Relaxed structures: Ca2FeOsO6

In Ca2FeOsO6, one Os atom in 4 was replaced by Nb or Ta. All runs used one cell of 40 atoms, in which the atoms and the lattice relaxed.

Ca2FeOsO6 (P21/c), spin-polarized, relaxed in PBEsol (doubtful):
{"group": "P2_1/c", "cell": {"a": 5.318, "b": 5.511, "c": 9.274, "beta": 124.95}, "sites": [["Ca", "4e", 0.2347, 0.5571, 0.2492], ["Fe", "2a", 0, 0, 0], ["O", "4e", 0.1574, 0.6996, 0.9527], ["O", "4e", 0.2571, 0.2072, 0.9513], ["O", "4e", 0.3463, 0.5267, 0.7533], ["Os", "2d", 0.5, 0, 0.5]]}

Nb substituting for Os in Ca2FeOsO6 (P21/c), 1 in 4, spin-polarized, relaxed in PBEsol (doubtful):
{"group": "P-1", "cell": {"a": 7.674, "b": 7.686, "c": 9.301, "alpha": 113.39, "beta": 113.54, "gamma": 91.91}, "sites": [["Ca", "2i", 0.0878, 0.6437, 0.2463], ["Ca", "2i", 0.103, 0.1594, 0.2509], ["Ca", "2i", 0.396, 0.3409, 0.7502], ["Ca", "2i", 0.4096, 0.8551, 0.7494], ["Fe", "1f", 0.5, 0, 0.5], ["Fe", "1g", 0, 0.5, 0.5], ["Fe", "2i", 0.2521, 0.2518, 0.0042], ["Nb", "1b", 0, 0, 0.5], ["O", "2i", 0.0208, 0.3205, 0.0484], ["O", "2i", 0.0685, 0.0941, 0.751], ["O", "2i", 0.0705, 0.2732, 0.5457], ["O", "2i", 0.1603, 0.687, 0.7546], ["O", "2i", 0.2269, 0.0181, 0.0508], ["O", "2i", 0.2326, 0.5256, 0.4514], ["O", "2i", 0.2709, 0.9771, 0.5475], ["O", "2i", 0.2751, 0.4835, 0.9531], ["O", "2i", 0.3402, 0.8133, 0.2462], ["O", "2i", 0.4286, 0.2308, 0.4538], ["O", "2i", 0.4374, 0.4095, 0.2544], ["O", "2i", 0.4795, 0.1794, 0.9535], ["Os", "1h", 0.5, 0.5, 0.5], ["Os", "2i", 0.2504, 0.7507, 0.0004]]}

Ta substituting for Os in Ca2FeOsO6 (P21/c), 1 in 4, spin-polarized, relaxed in PBEsol (doubtful):
{"group": "P-1", "cell": {"a": 7.675, "b": 7.687, "c": 9.306, "alpha": 113.39, "beta": 113.55, "gamma": 91.88}, "sites": [["Ca", "2i", 0.0882, 0.6432, 0.2458], ["Ca", "2i", 0.1034, 0.16, 0.2506], ["Ca", "2i", 0.3968, 0.3418, 0.7505], ["Ca", "2i", 0.41, 0.8551, 0.7496], ["Fe", "1f", 0.5, 0, 0.5], ["Fe", "1g", 0, 0.5, 0.5], ["Fe", "2i", 0.2519, 0.2514, 0.0036], ["O", "2i", 0.0206, 0.3204, 0.0483], ["O", "2i", 0.0671, 0.0935, 0.7506], ["O", "2i", 0.071, 0.2732, 0.5463], ["O", "2i", 0.1604, 0.6872, 0.7546], ["O", "2i", 0.2271, 0.0181, 0.0508], ["O", "2i", 0.2326, 0.5256, 0.4514], ["O", "2i", 0.2711, 0.9772, 0.5483], ["O", "2i", 0.2752, 0.4833, 0.9532], ["O", "2i", 0.3403, 0.8132, 0.2461], ["O", "2i", 0.4287, 0.2308, 0.454], ["O", "2i", 0.4369, 0.4091, 0.2543], ["O", "2i", 0.4794, 0.1795, 0.9536], ["Os", "1h", 0.5, 0.5, 0.5], ["Os", "2i", 0.2506, 0.7507, 0.0004], ["Ta", "1b", 0, 0, 0.5]]}
